Relaxed structures: Cu3Al5

A uniaxial stress strained Cu3Al5 along [100]. Positive strain is tensile. Indices refer to the conventional cell of the ordered crystal (Pm). The atoms and the rest of the lattice relaxed, so that the only stress is the imposed one.

Cu3Al5 (Pm), relaxed in PBE (GPAW):
{"group": "Pm", "cell": {"a": 4.58, "b": 2.791, "c": 9.211, "beta": 100.31}, "sites": [["Al", "1a", 0.282, 0, 0.7654], ["Al", "1a", 0.513, 0, 0.5078], ["Al", "1a", 0.9531, 0, 0.9914], ["Al", "1b", 0.0043, 0.5, 0.4926], ["Al", "1b", 0.2517, 0.5, 0.2427], ["Cu", "1a", 0.75, 0, 0.2486], ["Cu", "1b", 0.4744, 0.5, 0.0063], ["Cu", "1b", 0.7714, 0.5, 0.7453]]}

Cu3Al5 (Pm), -1% uniaxial strain along [100], relaxed in PBE (GPAW):
{"group": "Pm", "cell": {"a": 4.533, "b": 2.801, "c": 9.232, "beta": 100.15}, "sites": [["Al", "1a", 0.283, 0, 0.7653], ["Al", "1a", 0.513, 0, 0.5078], ["Al", "1a", 0.9536, 0, 0.9914], ["Al", "1b", 0.0042, 0.5, 0.4926], ["Al", "1b", 0.2507, 0.5, 0.2428], ["Cu", "1a", 0.7493, 0, 0.2485], ["Cu", "1b", 0.474, 0.5, 0.0063], ["Cu", "1b", 0.7722, 0.5, 0.7454]]}

Cu3Al5 (Pm), +1% uniaxial strain along [100], relaxed in PBE (GPAW):
{"group": "Pm", "cell": {"a": 4.625, "b": 2.784, "c": 9.18, "beta": 100.34}, "sites": [["Al", "1a", 0.28, 0, 0.7651], ["Al", "1a", 0.513, 0, 0.5077], ["Al", "1a", 0.9528, 0, 0.9915], ["Al", "1b", 0.0043, 0.5, 0.4927], ["Al", "1b", 0.2534, 0.5, 0.2427], ["Cu", "1a", 0.7509, 0, 0.2487], ["Cu", "1b", 0.4756, 0.5, 0.0061], ["Cu", "1b", 0.7698, 0.5, 0.7455]]}

Cu3Al5 (Pm), +2% uniaxial strain along [100], relaxed in PBE (GPAW):
{"group": "Pm", "cell": {"a": 4.671, "b": 2.777, "c": 9.148, "beta": 100.39}, "sites": [["Al", "1a", 0.2779, 0, 0.7649], ["Al", "1a", 0.5131, 0, 0.5075], ["Al", "1a", 0.9526, 0, 0.9917], ["Al", "1b", 0.0045, 0.5, 0.493], ["Al", "1b", 0.255, 0.5, 0.2426], ["Cu", "1a", 0.752, 0, 0.2489], ["Cu", "1b", 0.4768, 0.5, 0.0058], ["Cu", "1b", 0.768, 0.5, 0.7457]]}

Cu3Al5 (Pm), +2% uniaxial strain along [100], other dimensions held, relaxed in PBE (GPAW):
{"group": "Pm", "cell": {"a": 4.671, "b": 2.793, "c": 9.214, "beta": 100.46}, "sites": [["Al", "1a", 0.2799, 0, 0.7655], ["Al", "1a", 0.5131, 0, 0.508], ["Al", "1a", 0.9518, 0, 0.9913], ["Al", "1b", 0.0041, 0.5, 0.4924], ["Al", "1b", 0.2541, 0.5, 0.2425], ["Cu", "1a", 0.7511, 0, 0.2487], ["Cu", "1b", 0.476, 0.5, 0.0063], ["Cu", "1b", 0.7699, 0.5, 0.7453]]}
